Relaxed structures: Mg2Rh2Ge

In Mg2Rh2Ge, a fraction x of the Mg atoms was replaced by Cd. Every composition used one cell of 10 atoms with 4 of these sites, and the atoms and the lattice relaxed.

Mg2Rh2Ge (C2/m), relaxed in r2SCAN (our DFT code):
{"group": "C2/m", "cell": {"a": 8.746, "b": 5.614, "c": 3.794, "beta": 115.61}, "sites": [["Ge", "2c", 0, 0, 0.5], ["Mg", "4i", 0.1964, 0.5, 0.6964], ["Rh", "4g", 0, 0.2579, 0]]}

Mg2Rh2Ge (C2/m), relaxed in PBEsol (our DFT code):
{"group": "C2/m", "cell": {"a": 8.734, "b": 5.576, "c": 3.796, "beta": 115.68}, "sites": [["Ge", "2c", 0, 0, 0.5], ["Mg", "4i", 0.1969, 0.5, 0.6968], ["Rh", "4g", 0, 0.2592, 0]]}

Mg2Rh2Ge (C2/m), relaxed in N12 (VASP):
{"group": "C2/m", "cell": {"a": 8.631, "b": 5.601, "c": 3.791, "beta": 115.95}, "sites": [["Ge", "2c", 0, 0, 0.5], ["Mg", "4i", 0.1972, 0.5, 0.6969], ["Rh", "4g", 0, 0.2593, 0]]}

Mg2Rh2Ge (C2/m), relaxed in HSE06 (our DFT code):
{"group": "C2/m", "cell": {"a": 8.688, "b": 5.659, "c": 3.772, "beta": 115.6}, "sites": [["Ge", "2c", 0, 0, 0.5], ["Mg", "4i", 0.195, 0.5, 0.695], ["Rh", "4g", 0, 0.255, 0]]}

Mg2Rh2Ge (C2/m), relaxed in HSE12s (our DFT code):
{"group": "C2/m", "cell": {"a": 8.674, "b": 5.661, "c": 3.75, "beta": 115.49}, "sites": [["Ge", "2c", 0, 0, 0.5], ["Mg", "4i", 0.1952, 0.5, 0.6952], ["Rh", "4g", 0, 0.2542, 0]]}

Mg3CdRh4Ge2 (Cm), unstable to distortion according to a learned potential, relaxed in PBEsol (our DFT code):
{"group": "Cm", "cell": {"a": 8.812, "b": 5.587, "c": 7.553, "beta": 115.21}, "sites": [["Cd", "2a", 0.3028, 0, 0.1491], ["Ge", "2a", 0.0122, 0, 0.2562], ["Ge", "2a", 0.496, 0.5, 0.7476], ["Mg", "2a", 0.1966, 0.5, 0.8508], ["Mg", "2a", 0.1979, 0.5, 0.3458], ["Mg", "2a", 0.301, 0, 0.6541], ["Rh", "4b", 0.4974, 0.2413, 0.9981], ["Rh", "4b", 0.4993, 0.2405, 0.5]]}

MgCdRh2Ge (Cm), relaxed in r2SCAN (our DFT code):
{"group": "Cm", "cell": {"a": 8.937, "b": 5.648, "c": 3.759, "beta": 114.78}, "sites": [["Cd", "2a", 0.1983, 0.5, 0.6982], ["Ge", "2a", 0.4934, 0.5, 0.4934], ["Mg", "2a", 0.3032, 0, 0.3034], ["Rh", "4b", 0.0025, 0.2574, 0.0025]]}

MgCdRh2Ge (Cm), relaxed in PBEsol (our DFT code):
{"group": "Cm", "cell": {"a": 8.874, "b": 5.602, "c": 3.76, "beta": 114.99}, "sites": [["Cd", "2a", 0.199, 0.5, 0.699], ["Ge", "2a", 0.4922, 0.5, 0.4922], ["Mg", "2a", 0.3026, 0, 0.3027], ["Rh", "4b", 0.0031, 0.259, 0.003]]}

MgCdRh2Ge (Cm), relaxed in N12 (VASP):
{"group": "Cm", "cell": {"a": 8.891, "b": 5.621, "c": 3.741, "beta": 114.81}, "sites": [["Cd", "2a", 0.2005, 0.5, 0.7003], ["Ge", "2a", 0.4944, 0.5, 0.4945], ["Mg", "2a", 0.3002, 0, 0.3004], ["Rh", "4b", 0.0024, 0.2597, 0.0024]]}

MgCdRh2Ge (Cm), relaxed in HSE06 (our DFT code):
{"group": "Cm", "cell": {"a": 8.926, "b": 5.689, "c": 3.723, "beta": 114.55}, "sites": [["Cd", "2a", 0.198, 0.5, 0.6977], ["Ge", "2a", 0.4924, 0.5, 0.4924], ["Mg", "2a", 0.3036, 0, 0.3039], ["Rh", "4b", 0.003, 0.2552, 0.003]]}

MgCdRh2Ge (Cm), relaxed in HSE12s (our DFT code):
{"group": "Cm", "cell": {"a": 8.942, "b": 5.688, "c": 3.695, "beta": 114.37}, "sites": [["Cd", "2a", 0.1988, 0.5, 0.6985], ["Ge", "2a", 0.4922, 0.5, 0.4922], ["Mg", "2a", 0.303, 0, 0.3033], ["Rh", "4b", 0.003, 0.2551, 0.003]]}

MgCd3Rh4Ge2 (Cm), relaxed in PBEsol (our DFT code):
{"group": "Cm", "cell": {"a": 8.937, "b": 5.621, "c": 7.475, "beta": 114.59}, "sites": [["Cd", "2a", 0.1996, 0.5, 0.3502], ["Cd", "2a", 0.2009, 0.5, 0.8493], ["Cd", "2a", 0.3012, 0, 0.6475], ["Ge", "2a", 0.004, 0, 0.7523], ["Ge", "2a", 0.4885, 0.5, 0.2438], ["Mg", "2a", 0.2998, 0, 0.1542], ["Rh", "4b", 0.0015, 0.2599, 0.001], ["Rh", "4b", 0.0016, 0.259, 0.5003]]}

Cd2Rh2Ge (C2/m), relaxed in r2SCAN (our DFT code):
{"group": "C2/m", "cell": {"a": 9.113, "b": 5.695, "c": 3.711, "beta": 114.02}, "sites": [["Cd", "4i", 0.2011, 0.5, 0.701], ["Ge", "2c", 0, 0, 0.5], ["Rh", "4g", 0, 0.2582, 0]]}

Cd2Rh2Ge (C2/m), relaxed in PBEsol (our DFT code):
{"group": "C2/m", "cell": {"a": 8.984, "b": 5.642, "c": 3.722, "beta": 114.43}, "sites": [["Cd", "4i", 0.201, 0.5, 0.7009], ["Ge", "2c", 0, 0, 0.5], ["Rh", "4g", 0, 0.2596, 0]]}

Cd2Rh2Ge (C2/m), relaxed in N12 (VASP):
{"group": "C2/m", "cell": {"a": 9.125, "b": 5.649, "c": 3.676, "beta": 113.74}, "sites": [["Cd", "4i", 0.2049, 0.5, 0.7048], ["Ge", "2c", 0, 0, 0.5], ["Rh", "4g", 0, 0.2618, 0]]}
